CdGaSiN3 (Cc)

CdGaSiN3 was built from ZnGaSiN3 (Cc; itself made from InAl2N3 by substitution) by replacing Zn by Cd.

How was it computed?
The geometry is from r2SCAN (VASP, 520 eV cutoff) under symmetry constraints. Single-point runs followed with the hybrid HSE06 (VASP). Values from PBEsol (VASP) follow a separate relaxation.

Computing times, on virtual CPUs of a shared Intel Xeon server
Method | k-points | One run
r2SCAN (VASP) | 5×5×5 | 3.9 min on 6 CPUs
PBEsol (VASP) | 5×5×5 | 3.1 min on 1 CPU
DD-r2SCANH (VASP) | 3×3×3 | 5.5 min on 12 CPUs
HSE06 (VASP) | 3×3×3 | 5.9 min on 8 CPUs
HSE06+BSE (VASP) | 5×5×5 | 19 min on 16 CPUs
One run is the wall time to compute the 12-atom cell from scratch, at fixed geometry with those k-points, plus any analysis of its bands, orbitals and charges, which differs between methods. One run of DD-r2SCANH (VASP) leaves out the run for its permittivity. The time of a method with +BSE in its name includes its semilocal bands and screening, but not the run whose gap it borrows.

Optical values are for the mean permittivity over polarisations, from direct transitions, broadened by 0.1 eV or more, and lack excitons, local fields and phonons. They have a k-mesh of their own (8×8×8), which can leave them a few per cent off. For HSE06 they come from the transitions of r2SCAN, all moved by the difference between the direct gaps, which can jump by a few tenths of an eV where that gap changes its k-point or its bands. The onset of absorption is not the band gap. In tests on known crystals, it was typically 23% too low in PBEsol and 8% too low in r2SCAN, but 9% too high with the hybrid HSE06. In tests on transparent crystals, the index at 589 nm was typically 11% too high in PBEsol and 6% too high in r2SCAN, and 3 or 4% off with the hybrid HSE06.

Where are the atoms?
data_CdGaSiN3
_symmetry_space_group_name_H-M 'Cc'
_symmetry_Int_Tables_number 9
_cell_length_a 9.743
_cell_length_b 5.642
_cell_length_c 5.125
_cell_angle_alpha 90
_cell_angle_beta 90.02
_cell_angle_gamma 90
loop_
_atom_site_label
_atom_site_fract_x
_atom_site_fract_y
_atom_site_fract_z
N1 0.3593 0.6213 0.1687
N2 0.1767 0.2291 0.0779
N3 0.4648 0.1589 0.1302
Si1 0.3366 0.3445 0.0115
Cd1 0.1682 0.1677 0.5182
Ga1 0.4943 0.161 0.5055

What does the calculation predict?
Property | r2SCAN | HSE06 | PBEsol
Band gap (eV) | 2.11 | 2.93 | 1.75
Formation energy (eV/atom) | −0.720 | n/a | −0.656
Volume per atom (Å³) | 11.74 | n/a | 11.68
Onset of strong absorption (10 per μm), in eV | 3.85 | 4.44 | 3.50
Reflectance at 589 nm (%) | 16.6 | 14.6 | 19.6
Refractive index at 589 nm | 2.37 | 2.24 | 2.59

In r2SCAN the gap is indirect; the valence edge is mainly N p; the conduction edge is mainly N s and Cd s. Excitons were added by the Bethe-Salpeter equation (HSE06+BSE, in VASP), on r2SCAN bands moved rigidly to the gap of HSE06. The equation's k-mesh and limited bands can put its refractive index 5% off, or 10% near the absorption edge. HSE06's gap is often 1 to 3 eV too narrow in a wide-gap crystal, and about 1 eV in a thin film, which puts the excitons too low by as much, and an index up to 15% too high. In HSE06+BSE, the mean refractive index at 589 nm is 2.43.

What is known of its stability?
At 0 K, the machine-learned potential MACE-MPA-0 finds no imaginary vibration in a supercell of 24 atoms.